Relaxed structures: PtCoO2

The amount of Ca in PtCoO2 was varied, by putting it in place of one Pt atom in cells of 52, 28 and 16 atoms. In each cell the atoms and the lattice relaxed.

PtCoO2 (R-3m), relaxed in r2SCAN+SOC (our DFT code):
{"group": "R-3m", "cell": {"a": 2.822, "c": 17.812}, "sites": [["Co", "3a", 0, 0, 0], ["O", "6c", 0, 0, 0.3877], ["Pt", "3b", 0, 0, 0.5]]}

PtCoO2 (R-3m), relaxed in rev-vdW-DF2 (CP2K):
{"group": "R-3m", "cell": {"a": 2.837, "c": 17.93}, "sites": [["Co", "3a", 0, 0, 0], ["O", "6c", 0, 0, 0.3877], ["Pt", "3b", 0, 0, 0.5]]}

Ca substituting for Pt in PtCoO2 (R-3m), 7.69% Ca, relaxed in r2SCAN (our DFT code):
{"group": "R-3", "cell": {"a": 10.219, "c": 17.889}, "sites": [["Ca", "3b", 0, 0, 0.5], ["Co", "3a", 0, 0, 0], ["Co", "18f", 0.0256, 0.4364, 0.6662], ["Co", "18f", 0.0513, 0.8718, 0.3309], ["O", "6c", 0, 0, 0.3798], ["O", "18f", 0.026, 0.4356, 0.2795], ["O", "18f", 0.0281, 0.4365, 0.0541], ["O", "18f", 0.0496, 0.8707, 0.946], ["O", "18f", 0.0511, 0.8704, 0.7226], ["Pt", "18f", 0.0238, 0.4328, 0.1668], ["Pt", "18f", 0.0476, 0.8689, 0.8341]]}

Ca substituting for Pt in PtCoO2 (R-3m), 7.69% Ca, relaxed in PBEsol (our DFT code):
{"group": "R-3", "cell": {"a": 10.179, "c": 17.782}, "sites": [["Ca", "3a", 0, 0, 0], ["Co", "3b", 0, 0, 0.5], ["Co", "18f", 0.0257, 0.5892, 0.1662], ["Co", "18f", 0.0512, 0.1796, 0.8309], ["O", "6c", 0, 0, 0.1204], ["O", "18f", 0.0258, 0.5903, 0.7794], ["O", "18f", 0.0279, 0.5915, 0.5541], ["O", "18f", 0.0497, 0.1788, 0.4459], ["O", "18f", 0.0512, 0.1807, 0.2226], ["Pt", "18f", 0.0232, 0.5905, 0.6667], ["Pt", "18f", 0.0481, 0.1787, 0.3341]]}

Ca substituting for Pt in PtCoO2 (R-3m), 7.69% Ca, relaxed in r2SCAN+SOC (our DFT code):
{"group": "R-3", "cell": {"a": 10.218, "c": 17.9}, "sites": [["Ca", "3b", 0, 0, 0.5], ["Co", "3a", 0, 0, 0], ["Co", "18f", 0.0256, 0.4364, 0.6663], ["Co", "18f", 0.0513, 0.8718, 0.3309], ["O", "6c", 0, 0, 0.3799], ["O", "18f", 0.0259, 0.4356, 0.2795], ["O", "18f", 0.028, 0.4365, 0.0541], ["O", "18f", 0.0497, 0.8708, 0.946], ["O", "18f", 0.0511, 0.8705, 0.7226], ["Pt", "18f", 0.0232, 0.4327, 0.1668], ["Pt", "18f", 0.0478, 0.8691, 0.8341]]}

Ca substituting for Pt in PtCoO2 (R-3m), 7.69% Ca, relaxed in HSE06 (our DFT code):
{"group": "R-3", "cell": {"a": 10.207, "c": 17.794}, "sites": [["Ca", "3a", 0, 0, 0], ["Co", "3b", 0, 0, 0.5], ["Co", "18f", 0.0255, 0.5891, 0.1662], ["Co", "18f", 0.0513, 0.1796, 0.8308], ["O", "6c", 0, 0, 0.1204], ["O", "18f", 0.026, 0.5904, 0.7797], ["O", "18f", 0.0283, 0.5918, 0.554], ["O", "18f", 0.0495, 0.1789, 0.4462], ["O", "18f", 0.051, 0.1807, 0.2224], ["Pt", "18f", 0.0239, 0.5912, 0.6668], ["Pt", "18f", 0.0472, 0.1785, 0.3341]]}

Ca substituting for Pt in PtCoO2 (R-3m), 14.3% Ca, relaxed in r2SCAN (our DFT code):
{"group": "R-3", "cell": {"a": 7.529, "c": 17.969}, "sites": [["Ca", "3a", 0, 0, 0], ["Co", "3b", 0, 0, 0.5], ["Co", "18f", 0.0478, 0.8098, 0.1686], ["O", "6c", 0, 0, 0.1198], ["O", "18f", 0.0475, 0.8069, 0.7781], ["O", "18f", 0.0487, 0.8102, 0.5539], ["Pt", "18f", 0.0423, 0.8058, 0.6662]]}

Ca substituting for Pt in PtCoO2 (R-3m), 14.3% Ca, relaxed in PBEsol (our DFT code):
{"group": "R-3", "cell": {"a": 7.503, "c": 17.852}, "sites": [["Ca", "3b", 0, 0, 0.5], ["Co", "3a", 0, 0, 0], ["Co", "18f", 0.0478, 0.238, 0.6686], ["O", "6c", 0, 0, 0.3799], ["O", "18f", 0.0475, 0.2404, 0.2781], ["O", "18f", 0.0487, 0.2384, 0.0538], ["Pt", "18f", 0.0424, 0.2357, 0.1661]]}

Ca substituting for Pt in PtCoO2 (R-3m), 14.3% Ca, relaxed in r2SCAN+SOC (our DFT code):
{"group": "R-3", "cell": {"a": 7.529, "c": 17.978}, "sites": [["Ca", "3a", 0, 0, 0], ["Co", "3b", 0, 0, 0.5], ["Co", "18f", 0.0478, 0.8098, 0.1686], ["O", "6c", 0, 0, 0.1198], ["O", "18f", 0.0475, 0.807, 0.7781], ["O", "18f", 0.0488, 0.8103, 0.5539], ["Pt", "18f", 0.0421, 0.8063, 0.6662]]}

Ca substituting for Pt in PtCoO2 (R-3m), 14.3% Ca, relaxed in HSE06 (our DFT code):
{"group": "R-3", "cell": {"a": 7.521, "c": 17.874}, "sites": [["Ca", "3a", 0, 0, 0], ["Co", "3b", 0, 0, 0.5], ["Co", "18f", 0.0478, 0.8097, 0.1687], ["O", "6c", 0, 0, 0.1201], ["O", "18f", 0.0477, 0.807, 0.7783], ["O", "18f", 0.049, 0.8105, 0.5537], ["Pt", "18f", 0.0429, 0.8063, 0.6662]]}

Ca substituting for Pt in PtCoO2 (R-3m), 25% Ca, relaxed in r2SCAN (our DFT code):
{"group": "R-3m", "cell": {"a": 5.721, "c": 18.085}, "sites": [["Ca", "3a", 0, 0, 0], ["Co", "3b", 0, 0, 0.5], ["Co", "9d", 0, 0.5, 0.5], ["O", "6c", 0, 0, 0.1189], ["O", "18h", 0.0027, 0.5014, 0.112], ["Pt", "9e", 0, 0.5, 0]]}

Ca substituting for Pt in PtCoO2 (R-3m), 25% Ca, relaxed in PBEsol (our DFT code):
{"group": "R-3m", "cell": {"a": 5.707, "c": 17.943}, "sites": [["Ca", "3b", 0, 0, 0.5], ["Co", "3a", 0, 0, 0], ["Co", "9e", 0, 0.5, 0], ["O", "6c", 0, 0, 0.3806], ["O", "18h", 0.0029, 0.5014, 0.612], ["Pt", "9d", 0, 0.5, 0.5]]}

Ca substituting for Pt in PtCoO2 (R-3m), 25% Ca, relaxed in r2SCAN+SOC (our DFT code):
{"group": "R-3m", "cell": {"a": 5.722, "c": 18.086}, "sites": [["Ca", "3b", 0, 0, 0.5], ["Co", "3a", 0, 0, 0], ["Co", "9e", 0, 0.5, 0], ["O", "6c", 0, 0, 0.3811], ["O", "18h", 0.0027, 0.5014, 0.6119], ["Pt", "9d", 0, 0.5, 0.5]]}

Ca substituting for Pt in PtCoO2 (R-3m), 25% Ca, relaxed in HSE06 (our DFT code):
{"group": "R-3m", "cell": {"a": 5.71, "c": 18.012}, "sites": [["Ca", "3b", 0, 0, 0.5], ["Co", "3a", 0, 0, 0], ["Co", "9e", 0, 0.5, 0], ["O", "6c", 0, 0, 0.381], ["O", "18h", 0.0028, 0.5014, 0.6121], ["Pt", "9d", 0, 0.5, 0.5]]}

Ca substituting for Pt in PtCoO2 (R-3m), 25% Ca, relaxed in rev-vdW-DF2 (CP2K):
{"group": "R-3m", "cell": {"a": 5.761, "c": 18.179}, "sites": [["Ca", "3b", 0, 0, 0.5], ["Co", "3a", 0, 0, 0], ["Co", "9e", 0, 0.5, 0], ["O", "6c", 0, 0, 0.3809], ["O", "18h", 0.0029, 0.5015, 0.612], ["Pt", "9d", 0, 0.5, 0.5]]}
